Trigonal LaCaCu2Ga2 from first principles

This crystal was modelled from SrCaCu2Ga2 (P-3m1) by replacing Sr by La.

The geometry is from r2SCAN (500 eV cutoff) under symmetry constraints. Values from PBEsol follow a separate relaxation.

Computing times, on virtual CPUs of a shared AMD EPYC server
Method | k-points | One run
r2SCAN | 9×9×5 | 37 s on 1 CPU
PBEsol | 9×9×5 | 26 s on 1 CPU
r2SCAN+D3(BJ)+SOC | 9×9×5 | 74 s on 1 CPU
HSE06 | 7×7×4 | 40 s on 4 CPUs
One run is the wall time to compute the 6-atom cell from scratch, at fixed geometry with those k-points, plus any analysis of its bands, orbitals and charges, which differs between methods.

The plasma energy is the unscreened one, from the bands' slopes on the Fermi surface, which was sampled on a fine grid of its own, and not on the k-mesh. It is not the plasmon's energy, which is shifted by transitions between bands. Among metals that have been measured, Drude fits to optical data mostly come within 10% of such values for simple and noble metals. They are up to about 40% lower for transition metals and their compounds, and lower still for strongly correlated ones. The mean over directions is a root mean square. The product ρλ of resistivity and mean free path follows from the Fermi surface alone, which was sampled on a fine grid of its own, and not on the k-mesh. It assumes one mean free path λ for all electrons, and gives neither ρ nor λ by itself. The smaller it is, the less resistivity a thin film's or wire's surfaces add. As a guide to real films it is rough: among metals that have been measured, fits to resistivity against thickness match it for some, and are larger for most, at times tenfold. The mean over directions is a harmonic one, and can be far from the value in any one direction: here the values in the basal plane and along c differ by a factor of up to 1.8.

The crystal is trigonal (P-3m1). Its primitive cell in extended XYZ format, in Å:
6
Lattice="4.3067 0 0 -2.1534 3.7297 0 0 0 8.0437" pbc="T T T"
Ca 0 0 4.022
Cu 0 2.486 2.101
Cu 2.153 1.243 5.942
Ga 0 2.486 5.984
Ga 2.153 1.243 2.06
La 0 0 0

At 0 K, PBEsol finds an imaginary vibration in a supercell of 192 atoms, which may only come from too few k-points.

Formation energy (eV/atom): r2SCAN gives −0.418, PBEsol gives −0.375
Volume per atom (Å³): r2SCAN gives 21.53, PBEsol gives 20.81
Drude plasma energy (mean over directions), in eV: r2SCAN gives 4.70, PBEsol gives 4.56
Resistivity times mean free path, ρλ (mean over directions), in 10⁻¹⁶ Ω m²: r2SCAN gives 11.9, PBEsol gives 11.2

It has no band gap in r2SCAN. It has none in HSE06 either.